Relaxed structures: CoRuCuAl2

Shear strain was applied to CoRuCuAl2 between [001] and [100]. The strain is the decrease of the right angle between them, in hundredths of a radian. Indices refer to the conventional cell of the ordered crystal (P4mm). Only the atoms relaxed in the strained cells.

CoRuCuAl2 (P4mm), relaxed in r2SCAN:
{"group": "P4mm", "cell": {"a": 2.9, "c": 14.602}, "sites": [["Al", "1a", 0, 0, 0.003], ["Al", "1a", 0, 0, 0.2097], ["Al", "1b", 0.5, 0.5, 0.4959], ["Al", "1b", 0.5, 0.5, 0.6893], ["Co", "1a", 0, 0, 0.4066], ["Co", "1a", 0, 0, 0.5952], ["Cu", "1a", 0, 0, 0.7875], ["Cu", "1b", 0.5, 0.5, 0.3084], ["Ru", "1b", 0.5, 0.5, 0.1079], ["Ru", "1b", 0.5, 0.5, 0.8966]]}

CoRuCuAl2 (P4mm), relaxed in PBEsol:
{"group": "P4mm", "cell": {"a": 2.896, "c": 14.563}, "sites": [["Al", "1a", 0, 0, 0.0025], ["Al", "1a", 0, 0, 0.2102], ["Al", "1b", 0.5, 0.5, 0.4961], ["Al", "1b", 0.5, 0.5, 0.6894], ["Co", "1a", 0, 0, 0.4062], ["Co", "1a", 0, 0, 0.5953], ["Cu", "1a", 0, 0, 0.7876], ["Cu", "1b", 0.5, 0.5, 0.3086], ["Ru", "1b", 0.5, 0.5, 0.1079], ["Ru", "1b", 0.5, 0.5, 0.8962]]}

CoRuCuAl2 (P4mm), relaxed in r2SCAN+rVV10:
{"group": "P4mm", "cell": {"a": 2.894, "c": 14.561}, "sites": [["Al", "1a", 0, 0, 0.0029], ["Al", "1a", 0, 0, 0.21], ["Al", "1b", 0.5, 0.5, 0.4959], ["Al", "1b", 0.5, 0.5, 0.6895], ["Co", "1a", 0, 0, 0.4064], ["Co", "1a", 0, 0, 0.5952], ["Cu", "1a", 0, 0, 0.7874], ["Cu", "1b", 0.5, 0.5, 0.3084], ["Ru", "1b", 0.5, 0.5, 0.1079], ["Ru", "1b", 0.5, 0.5, 0.8964]]}

CoRuCuAl2 (P4mm), +1.8% shear strain between [001] and [100], relaxed in r2SCAN:
{"group": "Pm", "cell": {"a": 2.9, "b": 2.9, "c": 14.602, "beta": 91.03}, "sites": [["Al", "1a", 0.0003, 0, 0.997], ["Al", "1a", 0.9975, 0, 0.7903], ["Al", "1b", 0.4993, 0.5, 0.5041], ["Al", "1b", 0.5009, 0.5, 0.3107], ["Co", "1a", 0, 0, 0.5934], ["Co", "1a", 0.001, 0, 0.4048], ["Cu", "1a", 0.0022, 0, 0.2125], ["Cu", "1b", 0.4991, 0.5, 0.6916], ["Ru", "1b", 0.4993, 0.5, 0.8921], ["Ru", "1b", 0.5005, 0.5, 0.1034]]}

CoRuCuAl2 (P4mm), +1.8% shear strain between [001] and [100], relaxed in PBEsol:
{"group": "Pm", "cell": {"a": 2.896, "b": 2.896, "c": 14.565, "beta": 91.03}, "sites": [["Al", "1a", 0.0002, 0, 0.9975], ["Al", "1a", 0.9974, 0, 0.7898], ["Al", "1b", 0.4991, 0.5, 0.504], ["Al", "1b", 0.5012, 0.5, 0.3106], ["Co", "1a", 0.0011, 0, 0.4047], ["Co", "1a", 0.9996, 0, 0.5938], ["Cu", "1a", 0.0026, 0, 0.2124], ["Cu", "1b", 0.499, 0.5, 0.6914], ["Ru", "1b", 0.4991, 0.5, 0.892], ["Ru", "1b", 0.5009, 0.5, 0.1038]]}

CoRuCuAl2 (P4mm), +1.8% shear strain between [001] and [100], relaxed in r2SCAN+rVV10:
{"group": "Pm", "cell": {"a": 2.894, "b": 2.894, "c": 14.562, "beta": 91.03}, "sites": [["Al", "1a", 0.0003, 0, 0.9971], ["Al", "1a", 0.9975, 0, 0.79], ["Al", "1b", 0.4993, 0.5, 0.5041], ["Al", "1b", 0.5009, 0.5, 0.3105], ["Co", "1a", 0.001, 0, 0.4048], ["Co", "1a", 0, 0, 0.5936], ["Cu", "1a", 0.0022, 0, 0.2126], ["Cu", "1b", 0.4991, 0.5, 0.6916], ["Ru", "1b", 0.4993, 0.5, 0.8921], ["Ru", "1b", 0.5005, 0.5, 0.1036]]}

CoRuCuAl2 (P4mm), +3.6% shear strain between [001] and [100], relaxed in r2SCAN:
{"group": "Pm", "cell": {"a": 2.9, "b": 2.9, "c": 14.604, "beta": 92.06}, "sites": [["Al", "1a", 0.0006, 0, 0.997], ["Al", "1a", 0.9949, 0, 0.7903], ["Al", "1b", 0.4985, 0.5, 0.5042], ["Al", "1b", 0.5017, 0.5, 0.3107], ["Co", "1a", 0, 0, 0.5934], ["Co", "1a", 0.0019, 0, 0.4048], ["Cu", "1a", 0.0043, 0, 0.2125], ["Cu", "1b", 0.4982, 0.5, 0.6916], ["Ru", "1b", 0.4986, 0.5, 0.8921], ["Ru", "1b", 0.501, 0.5, 0.1034]]}

CoRuCuAl2 (P4mm), +3.6% shear strain between [001] and [100], relaxed in PBEsol:
{"group": "Pm", "cell": {"a": 2.896, "b": 2.896, "c": 14.567, "beta": 92.06}, "sites": [["Al", "1a", 0.0004, 0, 0.9975], ["Al", "1a", 0.9947, 0, 0.7898], ["Al", "1b", 0.4981, 0.5, 0.504], ["Al", "1b", 0.5023, 0.5, 0.3107], ["Co", "1a", 0.0022, 0, 0.4047], ["Co", "1a", 0.9992, 0, 0.5938], ["Cu", "1a", 0.0052, 0, 0.2124], ["Cu", "1b", 0.498, 0.5, 0.6914], ["Ru", "1b", 0.4984, 0.5, 0.892], ["Ru", "1b", 0.5017, 0.5, 0.1038]]}

CoRuCuAl2 (P4mm), +3.6% shear strain between [001] and [100], relaxed in r2SCAN+rVV10:
{"group": "Pm", "cell": {"a": 2.894, "b": 2.894, "c": 14.564, "beta": 92.06}, "sites": [["Al", "1a", 0.0006, 0, 0.9971], ["Al", "1a", 0.995, 0, 0.79], ["Al", "1b", 0.4986, 0.5, 0.5041], ["Al", "1b", 0.5018, 0.5, 0.3106], ["Co", "1a", 0.0019, 0, 0.4048], ["Co", "1a", 0, 0, 0.5936], ["Cu", "1a", 0.0043, 0, 0.2126], ["Cu", "1b", 0.4982, 0.5, 0.6916], ["Ru", "1b", 0.4986, 0.5, 0.8921], ["Ru", "1b", 0.501, 0.5, 0.1036]]}

CoRuCuAl2 (P4mm), +5.4% shear strain between [001] and [100], relaxed in r2SCAN:
{"group": "Pm", "cell": {"a": 2.901, "b": 2.9, "c": 14.607, "beta": 93.09}, "sites": [["Al", "1a", 0.001, 0, 0.997], ["Al", "1a", 0.9924, 0, 0.7903], ["Al", "1b", 0.4977, 0.5, 0.5042], ["Al", "1b", 0.5025, 0.5, 0.3108], ["Co", "1a", 0.0001, 0, 0.5934], ["Co", "1a", 0.0029, 0, 0.4048], ["Cu", "1a", 0.0065, 0, 0.2125], ["Cu", "1b", 0.4974, 0.5, 0.6916], ["Ru", "1b", 0.498, 0.5, 0.892], ["Ru", "1b", 0.5015, 0.5, 0.1035]]}

CoRuCuAl2 (P4mm), +5.4% shear strain between [001] and [100], relaxed in PBEsol:
{"group": "Pm", "cell": {"a": 2.897, "b": 2.896, "c": 14.57, "beta": 93.09}, "sites": [["Al", "1a", 0.0006, 0, 0.9974], ["Al", "1a", 0.9921, 0, 0.7898], ["Al", "1b", 0.497, 0.5, 0.504], ["Al", "1b", 0.5034, 0.5, 0.3107], ["Co", "1a", 0.0033, 0, 0.4047], ["Co", "1a", 0.9987, 0, 0.5938], ["Cu", "1a", 0.0078, 0, 0.2124], ["Cu", "1b", 0.497, 0.5, 0.6913], ["Ru", "1b", 0.4976, 0.5, 0.8919], ["Ru", "1b", 0.5025, 0.5, 0.1039]]}

CoRuCuAl2 (P4mm), +5.4% shear strain between [001] and [100], relaxed in r2SCAN+rVV10:
{"group": "Pm", "cell": {"a": 2.895, "b": 2.894, "c": 14.567, "beta": 93.09}, "sites": [["Al", "1a", 0.0009, 0, 0.9971], ["Al", "1a", 0.9926, 0, 0.79], ["Al", "1b", 0.4978, 0.5, 0.5042], ["Al", "1b", 0.5027, 0.5, 0.3106], ["Co", "1a", 0.0029, 0, 0.4048], ["Co", "1a", 0.9999, 0, 0.5936], ["Cu", "1a", 0.0065, 0, 0.2126], ["Cu", "1b", 0.4973, 0.5, 0.6915], ["Ru", "1b", 0.498, 0.5, 0.892], ["Ru", "1b", 0.5015, 0.5, 0.1036]]}
